Computed properties of Ti3WCN3 (P4/mmm)

This crystal was modelled from Ti3HfCN3 (P4/mmm; itself made from TiN by substitution) by replacing Hf by W.

The geometry is from r2SCAN (our DFT code, 500 eV cutoff) under symmetry constraints. Values from the hybrid HSE06 (our DFT code), PBEsol (our DFT code) and the machine-learned potential SevenNet-l3i5 follow a separate relaxation.

Computing times, on virtual CPUs of a shared AMD EPYC server
Method | k-points | One run
r2SCAN (our DFT code) | 9×9×9 | 41 s on 1 CPU
r2SCAN (VASP) | 9×9×9 | not given
PBEsol (our DFT code) | 9×9×9 | 23 s on 1 CPU
mBEEF (VASP) | 9×9×9 | not given
r2SCAN+SOC (our DFT code) | 9×9×9 | 2 min on 2 CPUs
HSE06 (our DFT code) | 7×7×7 | 74 s on 2 CPUs
SevenNet-l3i5 | n/a | under 1 s on 1 CPU
One run is the wall time to compute the 8-atom cell from scratch, at fixed geometry with those k-points, plus any analysis of its bands, orbitals and charges, which differs between methods.

The formation energy's elemental references include diamond-cubic C. HSE06 tends to make a metal's bands too wide and its moments too large, so a GGA is often nearer to measurement. The density of states is a broadened average over interpolated bands, and can be 20% or more from the value at the Fermi level itself.

The crystal is tetragonal, P4/mmm (No. 123), with a = 4.270 Å, c = 4.268 Å. Its sites are C 1b (0, 0, 1/2); N 1d (1/2, 1/2, 1/2), 2f (0, 1/2, 0); Ti 2e (0, 1/2, 1/2), 1c (1/2, 1/2, 0); W 1a (0, 0, 0).

At 0 K, SevenNet-l3i5 finds a vibration that is very soft or unstable.

Formation energy (eV/atom): r2SCAN gives −1.329, HSE06 gives −1.223, PBEsol gives −1.330, SevenNet-l3i5 gives −1.172
Volume per atom (Å³): r2SCAN gives 9.73, HSE06 gives 9.57, PBEsol gives 9.55, SevenNet-l3i5 gives 9.87
Bulk modulus (GPa): PBEsol gives 323, SevenNet-l3i5 gives 294
Density of states at E_F (states/eV per atom): r2SCAN gives 0.44, HSE06 gives 0.37, PBEsol gives 0.43
Shear modulus (GPa): PBEsol gives 198, SevenNet-l3i5 gives 114
Debye temperature from elasticity (K): PBEsol gives 762, SevenNet-l3i5 gives 587

It has no band gap in r2SCAN, and the states at the Fermi level are mainly Ti d and W d. It has none in HSE06 either. The tight-binding model GFN1-xTB has no result, as it failed a test of convergence.